Relaxed structures: LaBiAl2O6

A uniaxial stress strained LaBiAl2O6 along [100]. Positive strain is tensile. The atoms and the rest of the lattice relaxed, so that the only stress is the imposed one.

LaBiAl2O6 (I-42m), -0.75% uniaxial strain along [100], relaxed in r2SCAN (VASP):
{"group": "I222", "cell": {"a": 5.285, "b": 5.328, "c": 7.639}, "sites": [["Al", "4j", 0, 0.5, 0.25], ["Bi", "2c", 0, 0, 0.5], ["La", "2a", 0, 0, 0], ["O", "2b", 0, 0.5, 0.5], ["O", "2d", 0, 0.5, 0], ["O", "8k", 0.2124, 0.2124, 0.7456]]}

LaBiAl2O6 (I-42m), -0.75% uniaxial strain along [100], relaxed in PBEsol (VASP):
{"group": "I222", "cell": {"a": 5.271, "b": 5.315, "c": 7.632}, "sites": [["Al", "4j", 0, 0.5, 0.25], ["Bi", "2c", 0, 0, 0.5], ["La", "2a", 0, 0, 0], ["O", "2b", 0, 0.5, 0.5], ["O", "2d", 0, 0.5, 0], ["O", "8k", 0.2104, 0.2105, 0.7463]]}

LaBiAl2O6 (I-42m), +0.75% uniaxial strain along [100], relaxed in r2SCAN (VASP):
{"group": "I222", "cell": {"a": 5.322, "b": 5.365, "c": 7.594}, "sites": [["Al", "4j", 0, 0.5, 0.25], ["Bi", "2c", 0, 0, 0.5], ["La", "2a", 0, 0, 0], ["O", "2b", 0, 0.5, 0.5], ["O", "2d", 0, 0.5, 0], ["O", "8k", 0.2128, 0.2128, 0.2543]]}

LaBiAl2O6 (I-42m), +0.75% uniaxial strain along [100], relaxed in PBEsol (VASP):
{"group": "I222", "cell": {"a": 5.307, "b": 5.351, "c": 7.589}, "sites": [["Al", "4j", 0, 0.5, 0.25], ["Bi", "2c", 0, 0, 0.5], ["La", "2a", 0, 0, 0], ["O", "2b", 0, 0.5, 0.5], ["O", "2d", 0, 0.5, 0], ["O", "8k", 0.2108, 0.2109, 0.2537]]}

LaBiAl2O6 (I-42m), +1.5% uniaxial strain along [100], relaxed in r2SCAN (VASP):
{"group": "I222", "cell": {"a": 5.319, "b": 5.405, "c": 7.573}, "sites": [["Al", "4j", 0, 0.5, 0.25], ["Bi", "2c", 0, 0, 0.5], ["La", "2a", 0, 0, 0], ["O", "2b", 0, 0.5, 0.5], ["O", "2d", 0, 0.5, 0], ["O", "8k", 0.2129, 0.2128, 0.2543]]}

LaBiAl2O6 (I-42m), +1.5% uniaxial strain along [100], relaxed in PBEsol (VASP):
{"group": "I222", "cell": {"a": 5.304, "b": 5.391, "c": 7.569}, "sites": [["Al", "4j", 0, 0.5, 0.25], ["Bi", "2c", 0, 0, 0.5], ["La", "2a", 0, 0, 0], ["O", "2b", 0, 0.5, 0.5], ["O", "2d", 0, 0.5, 0], ["O", "8k", 0.2109, 0.211, 0.2536]]}

LaBiAl2O6 (I-42m), +1.5% uniaxial strain along [100], other dimensions held, relaxed in r2SCAN (VASP):
{"group": "I222", "cell": {"a": 5.325, "b": 5.405, "c": 7.617}, "sites": [["Al", "4j", 0, 0.5, 0.25], ["Bi", "2c", 0, 0, 0.5], ["La", "2a", 0, 0, 0], ["O", "2b", 0, 0.5, 0.5], ["O", "2d", 0, 0.5, 0], ["O", "8k", 0.2121, 0.212, 0.2543]]}

LaBiAl2O6 (I-42m), +1.5% uniaxial strain along [100], other dimensions held, relaxed in PBEsol (VASP):
{"group": "I222", "cell": {"a": 5.311, "b": 5.391, "c": 7.61}, "sites": [["Al", "4j", 0, 0.5, 0.25], ["Bi", "2c", 0, 0, 0.5], ["La", "2a", 0, 0, 0], ["O", "2b", 0, 0.5, 0.5], ["O", "2d", 0, 0.5, 0], ["O", "8k", 0.2101, 0.2101, 0.2537]]}
